Crystal record: Ta2Mn3Si (R-3m)

This crystal was modelled from Nb2Mn3Ge (R-3m) by replacing Ge by Si, then replacing Nb by Ta.

Method
Our DFT code relaxed the cell in r2SCAN, with our DFT code's soft PAW datasets, plane waves to 500 eV, Gaussian smearing of 0.1 eV. A copy was also relaxed with the hybrid HSE06 (our DFT code) and PBEsol (our DFT code).

Computing times, on virtual CPUs of a shared AMD EPYC server
Method | k-points | One run
r2SCAN (our DFT code) | 9×9×9 | 85 s on 1 CPU
PBEsol (our DFT code) | 9×9×9 | 59 s on 1 CPU
OFR2 (VASP) | 9×9×9 | not given
r2SCAN+rVV10 (our DFT code) | 9×9×9 | 64 s on 1 CPU
HSE06 (our DFT code) | 7×7×7 | 62 s on 8 CPUs
PBEsol+DMFT (w2dynamics) | 12×12×12 | not given
One run is the wall time to compute the 6-atom cell from scratch, at fixed geometry with those k-points, plus any analysis of its bands, orbitals and charges, which differs between methods. DMFT's k-points and times are for primitive cells, which can have fewer atoms, and one run covers its bands and all the iterations of its loop.

r2SCAN tends to overstate a metal's moments. The formation energy's elemental references include antiferromagnetic fcc Mn. HSE06 tends to make a metal's bands too wide and its moments too large, so a GGA is often nearer to measurement. The density of states is a broadened average over interpolated bands, and can be 20% or more from the value at the Fermi level itself. Bulk Ta2Mn3Si was computed with parallel spins. At its relaxed geometry under PBEsol, one antiparallel start ends within 15 meV per magnetic atom, so the true order is left open. That test may not hold for r2SCAN, which finds much larger moments.

Structure
The crystal is trigonal (R-3m). Its primitive cell in POSCAR format:
Ta2Mn3Si
1.0
2.4291 1.4025 3.9349
-2.4291 1.4025 3.9349
0 -2.8049 3.9349
Mn Si Ta
3 1 2
Direct
0 0 0.5
0.5 0 0
0 0.5 0
0 0 0
0.3754 0.3754 0.3754
0.6246 0.6246 0.6246

Properties
Property | Method and value
Formation energy (eV/atom) | r2SCAN gives −0.345, PBEsol gives −0.487
Spin moment per atom (μB) | r2SCAN gives 0.67, HSE06 gives 1.36, PBEsol gives 0.46
Volume per atom (Å³) | r2SCAN gives 13.41, PBEsol gives 12.95
Bulk modulus (GPa) | PBEsol gives 253
Density of states at E_F (states/eV per atom) | r2SCAN gives 0.73, HSE06 gives 0.45, PBEsol gives 0.96

It has no band gap in r2SCAN, and the states at the Fermi level are mainly Mn d. It has none in HSE06 either. Dynamical mean-field theory (PBEsol+DMFT in w2dynamics; U = 6 eV and J = 0.76 eV on Mn d) describes the paramagnet at 600 K. Such results depend on U and J. The paramagnet is a metal whose quasiparticles are damped, so its mass enhancement is rough. It has a mass enhancement of 2.2 and unscreened d moments of up to 1.0 μB.

Stability
At 0 K, r2SCAN finds no imaginary vibration at the zone centre.